CsKAg2TiTe4 (Pma2)

CsKAg2TiTe4 was built from Cs2Ag2TiS4 (P42/mcm) by replacing S by Te, then replacing 50% of the Cs by K in an ordered pattern.

Method
VASP relaxed the cell in r2SCAN, with PBE PAW potentials (K_sv, Ti_sv, Ag, Te, Cs_sv), a 450 eV cutoff, Gaussian smearing of 0.02 eV. That geometry also served for the hybrid HSE06 (VASP).

Computing times, on virtual CPUs of a shared Intel Xeon server
Method | k-points | One run
r2SCAN (VASP) | 3×3×1 | not given
r2SCAN (GPAW) | 3×3×1 | 7.7 min on 8 CPUs
SCAN (VASP) | 3×3×1 | not given
HSE06 (VASP) | 2×2×1 | not given
One run is the wall time to compute the 18-atom cell from scratch, at fixed geometry with those k-points, plus any analysis of its bands, orbitals and charges, which differs between methods.

Spin-orbit coupling is left out of the properties listed below, though the crystal holds Te.

Structure
The crystal is orthorhombic (Pma2). Its primitive cell in fractional coordinates:
a, b, c = 6.494, 6.492, 15.016 Å; α, β, γ = 90°, 90°, 90°
Te 0.7313 0.734 0.6442
Te 0.2709 0.2736 0.644
Te 0.7313 0.734 0.3558
Te 0.7291 0.2736 0.144
Te 0.2687 0.734 0.8558
Te 0.2709 0.2736 0.356
Te 0.2687 0.734 0.1442
Te 0.7291 0.2736 0.856
Ti 0.5 0.5044 0.75
Ti 0.5 0.5044 0.25
Ag 0 0.5014 0.75
Ag 0.5 0.0025 0.75
Ag 0 0.5014 0.25
Ag 0.5 0.0025 0.25
K 0.7358 0.7411 0
K 0.2642 0.7411 0.5
Cs 0.7693 0.2354 0.5
Cs 0.2307 0.2354 0

Stability
At 0 K, the machine-learned potential PET-OMat-S+D3(BJ) finds no imaginary vibration in a supercell of 72 atoms. Its r2SCAN energy of mixing from Cs2Ag2TiTe4 and K2Ag2TiTe4 in the P42/mcm structure is +5 meV/atom.

Properties
Property | Method and value
Band gap (eV) | r2SCAN gives 1.12, HSE06 gives 1.55
Formation energy (eV/atom) | r2SCAN gives −0.853
Volume per atom (Å³) | r2SCAN gives 35.17
Harmonic-mean electron mass (m_e) | r2SCAN gives 1.048

In r2SCAN the gap is indirect; the valence edge is mainly Te p and Ag d; the conduction edge is mainly Ti d.